Relaxed structures: SnSi2

The crystal structure of SnSi2 was changed from I41/amd to AlB2 type or MoSi2 type. The composition was held, and the atoms and the lattice relaxed within each structure's symmetry.

SnSi2 (I41/amd), relaxed in r2SCAN (VASP):
{"group": "I4_1/amd", "origin": 2, "cell": {"a": 4.967, "c": 9.692}, "sites": [["Si", "8e", 0, 0.25, 0.2507], ["Sn", "4a", 0, 0.25, 0.875]]}

SnSi2 (I41/amd), relaxed in PW91 (GPAW):
{"group": "I4_1/amd", "origin": 2, "cell": {"a": 5.002, "c": 9.716}, "sites": [["Si", "8e", 0, 0.25, 0.2503], ["Sn", "4a", 0, 0.25, 0.875]]}

SnSi2 (I41/amd), relaxed in r2SCAN+D3(BJ) (VASP):
{"group": "I4_1/amd", "origin": 2, "cell": {"a": 4.945, "c": 9.592}, "sites": [["Si", "8e", 0, 0.25, 0.25], ["Sn", "4a", 0, 0.25, 0.875]]}

SnSi2 (I41/amd), relaxed in optB88-vdW (CP2K):
{"group": "I4_1/amd", "origin": 2, "cell": {"a": 5.051, "c": 9.968}, "sites": [["Si", "8e", 0, 0.25, 0.2535], ["Sn", "4a", 0, 0.25, 0.875]]}

SnSi2 (P6/mmm), unstable to distortion according to a learned potential, relaxed in LDA (VASP) (doubtful: it relaxed to a cell whose proportions differ from the given one's by over 8%):
{"group": "P6/mmm", "cell": {"a": 4.156, "c": 3.87}, "sites": [["Si", "2d", "1/3", "2/3", 0.5], ["Sn", "1a", 0, 0, 0]]}

SnSi2 (P6/mmm), unstable to distortion according to a learned potential, relaxed in r2SCAN+D3(BJ) (VASP):
{"group": "P6/mmm", "cell": {"a": 4.105, "c": 4.04}, "sites": [["Si", "2d", "1/3", "2/3", 0.5], ["Sn", "1a", 0, 0, 0]]}

SnSi2 (I4/mmm), relaxed in r2SCAN (VASP):
{"group": "I4/mmm", "cell": {"a": 3.372, "c": 10.374}, "sites": [["Si", "4e", 0, 0, 0.2836], ["Sn", "2a", 0, 0, 0]]}

SnSi2 (I4/mmm), relaxed in LDA (VASP):
{"group": "I4/mmm", "cell": {"a": 3.325, "c": 10.139}, "sites": [["Si", "4e", 0, 0, 0.292], ["Sn", "2a", 0, 0, 0]]}

SnSi2 (I4/mmm), relaxed in PW91 (GPAW):
{"group": "I4/mmm", "cell": {"a": 3.388, "c": 10.411}, "sites": [["Si", "4e", 0, 0, 0.2881], ["Sn", "2a", 0, 0, 0]]}

SnSi2 (I4/mmm), relaxed in r2SCAN+D3(BJ) (VASP):
{"group": "I4/mmm", "cell": {"a": 3.342, "c": 10.197}, "sites": [["Si", "4e", 0, 0, 0.2874], ["Sn", "2a", 0, 0, 0]]}

SnSi2 (I4/mmm), relaxed in optB88-vdW (CP2K) (doubtful: it relaxed to a cell whose proportions differ from the given one's by over 8%):
{"group": "I4/mmm", "cell": {"a": 3.421, "c": 11.766}, "sites": [["Si", "4e", 0, 0, 0.2297], ["Sn", "2a", 0, 0, 0]]}
